Relaxed structures: Cu2ZnGaTe4

In Cu2ZnGaTe4, one Zn atom in 4 was replaced by Fe or In. All runs used one cell of 32 atoms, in which the atoms and the lattice relaxed.

Cu2ZnGaTe4 (I-42m), relaxed in r2SCAN+rVV10:
{"group": "I-42m", "cell": {"a": 5.924, "c": 12.096}, "sites": [["Cu", "4d", 0, 0.5, 0.25], ["Ga", "2b", 0, 0, 0.5], ["Te", "8i", 0.2497, 0.2497, 0.8692], ["Zn", "2a", 0, 0, 0]]}

Fe substituting for Zn in Cu2ZnGaTe4 (I-42m), 1 in 4, spin-polarized, relaxed in r2SCAN:
{"group": "I-4m2", "cell": {"a": 8.436, "c": 24.23}, "sites": [["Cu", "16j", 0.2486, 0.25, 0.1251], ["Fe", "2a", 0, 0, 0], ["Ga", "4e", 0, 0, 0.2515], ["Ga", "4f", 0, 0.5, 0.0013], ["Te", "8i", 0, 0.2469, 0.9356], ["Te", "8i", 0, 0.2484, 0.1854], ["Te", "8i", 0, 0.2495, 0.4343], ["Te", "8i", 0, 0.2523, 0.6838], ["Zn", "2b", 0, 0, 0.5], ["Zn", "2c", 0, 0.5, 0.25], ["Zn", "2d", 0, 0.5, 0.75]]}

Fe substituting for Zn in Cu2ZnGaTe4 (I-42m), 1 in 4, spin-polarized, relaxed in PBEsol:
{"group": "I-4m2", "cell": {"a": 8.37, "c": 23.895}, "sites": [["Cu", "16j", 0.2474, 0.2488, 0.1246], ["Fe", "2a", 0, 0, 0], ["Ga", "4e", 0, 0, 0.2527], ["Ga", "4f", 0, 0.5, 0.0002], ["Te", "8i", 0, 0.2397, 0.9363], ["Te", "8i", 0, 0.2482, 0.1852], ["Te", "8i", 0, 0.2493, 0.4339], ["Te", "8i", 0, 0.2549, 0.6823], ["Zn", "2b", 0, 0, 0.5], ["Zn", "2c", 0, 0.5, 0.25], ["Zn", "2d", 0, 0.5, 0.75]]}

Fe substituting for Zn in Cu2ZnGaTe4 (I-42m), 1 in 4, spin-polarized, relaxed in r2SCAN+rVV10:
{"group": "I-4m2", "cell": {"a": 8.392, "c": 24.098}, "sites": [["Cu", "16j", 0.2485, 0.2499, 0.1251], ["Fe", "2a", 0, 0, 0], ["Ga", "4e", 0, 0, 0.2516], ["Ga", "4f", 0, 0.5, 0.0013], ["Te", "8i", 0, 0.2467, 0.9355], ["Te", "8i", 0, 0.2486, 0.1854], ["Te", "8i", 0, 0.2493, 0.4342], ["Te", "8i", 0, 0.2526, 0.6836], ["Zn", "2b", 0, 0, 0.5], ["Zn", "2c", 0, 0.5, 0.25], ["Zn", "2d", 0, 0.5, 0.75]]}

In substituting for Zn in Cu2ZnGaTe4 (I-42m), 1 in 4, relaxed in r2SCAN:
{"group": "I-4m2", "cell": {"a": 8.495, "c": 24.301}, "sites": [["Cu", "16j", 0.2455, 0.2491, 0.3735], ["Ga", "4e", 0, 0, 0.2488], ["Ga", "4f", 0, 0.5, 0.002], ["In", "2a", 0, 0, 0], ["Te", "8i", 0, 0.2483, 0.6859], ["Te", "8i", 0, 0.2489, 0.4345], ["Te", "8i", 0, 0.2511, 0.1846], ["Te", "8i", 0, 0.2629, 0.9305], ["Zn", "2b", 0, 0, 0.5], ["Zn", "2c", 0, 0.5, 0.25], ["Zn", "2d", 0, 0.5, 0.75]]}

In substituting for Zn in Cu2ZnGaTe4 (I-42m), 1 in 4, relaxed in PBEsol:
{"group": "I-4m2", "cell": {"a": 8.434, "c": 24.061}, "sites": [["Cu", "16j", 0.2456, 0.249, 0.3736], ["Ga", "4e", 0, 0, 0.2487], ["Ga", "4f", 0, 0.5, 0.0021], ["In", "2a", 0, 0, 0], ["Te", "8i", 0, 0.2477, 0.4338], ["Te", "8i", 0, 0.2491, 0.6854], ["Te", "8i", 0, 0.2521, 0.184], ["Te", "8i", 0, 0.2628, 0.9297], ["Zn", "2b", 0, 0, 0.5], ["Zn", "2c", 0, 0.5, 0.25], ["Zn", "2d", 0, 0.5, 0.75]]}

In substituting for Zn in Cu2ZnGaTe4 (I-42m), 1 in 4, relaxed in r2SCAN+rVV10:
{"group": "I-4m2", "cell": {"a": 8.451, "c": 24.166}, "sites": [["Cu", "16j", 0.2455, 0.249, 0.3735], ["Ga", "4e", 0, 0, 0.2487], ["Ga", "4f", 0, 0.5, 0.002], ["In", "2a", 0, 0, 0], ["Te", "8i", 0, 0.2484, 0.6858], ["Te", "8i", 0, 0.2486, 0.4344], ["Te", "8i", 0, 0.2514, 0.1845], ["Te", "8i", 0, 0.2629, 0.9304], ["Zn", "2b", 0, 0, 0.5], ["Zn", "2c", 0, 0.5, 0.25], ["Zn", "2d", 0, 0.5, 0.75]]}
